Mn2CoCu3Ni2 (Fmmm)

This crystal was derived from WCo2Ni (P4/mmm) by replacing W by Mn, then replacing 75% of the Co by Cu in an ordered pattern.

Method
We optimised the atoms and lattice with plane-wave PBEsol in VASP, keeping the symmetry. For comparison we relaxed it with the machine-learned potential PET-OMat-S and BEEF-vdW (VASP).

Computing times, on virtual CPUs of a shared Intel Xeon server
Method | k-points | One run
PBEsol (VASP) | 10×10×10 | 3.4 min on 16 CPUs
BEEF-vdW (VASP) | 10×10×10 | 4 min on 16 CPUs
PET-OMat-S | n/a | under 1 s on 1 CPU
One run is the wall time to compute the 8-atom cell from scratch, at fixed geometry with those k-points, plus any analysis of its bands, orbitals and charges, which differs between methods.

The formation energy's elemental references include antiferromagnetic fcc Mn. BEEF-vdW is a GGA with nonlocal correlation for dispersion forces, fitted with surface chemistry in mind. The density of states is a broadened average over interpolated bands, and can be 20% or more from the value at the Fermi level itself. The spins were started parallel, and another order may lie lower.

Structure
The crystal is orthorhombic (Fmmm). Its primitive cell in JSON:
{"lattice_angstrom": [[3.6064, 2.4379, -2.4379], [3.6064, 2.5497, 2.5497], [3.6064, -2.4379, 2.4379]], "species": ["Cu", "Cu", "Cu", "Co", "Ni", "Ni", "Mn", "Mn"], "fractional": [[0.0, 0.5, 0.0], [0.5, 0.5, 0.5], [0.5, 0.0, 0.0], [0.0, 0.0, 0.5], [0.0, 0.5, 0.5], [0.5, 0.5, 0.0], [0.0, 0.0, 0.0], [0.5, 0.0, 0.5]]}

Stability
At 0 K, PET-OMat-S finds no imaginary vibration in a supercell of 64 atoms. In PBEsol it is unstable against its elements.

Properties
Property | PBEsol | PET-OMat-S | BEEF-vdW
Formation energy (eV/atom) | 0.047 | 0.011 | 0.003
Spin moment per atom (μB) | 1.07 | n/a | 1.23
Volume per atom (Å³) | 11.21 | 11.77 | 12.13
Bulk modulus (GPa) | n/a | 151 | n/a
Density of states within 0.4 eV of E_F (states/eV per atom) | 0.72 | n/a | 0.68

It has no band gap in PBEsol, and the states at the Fermi level are mainly Co d, Ni d and Mn d.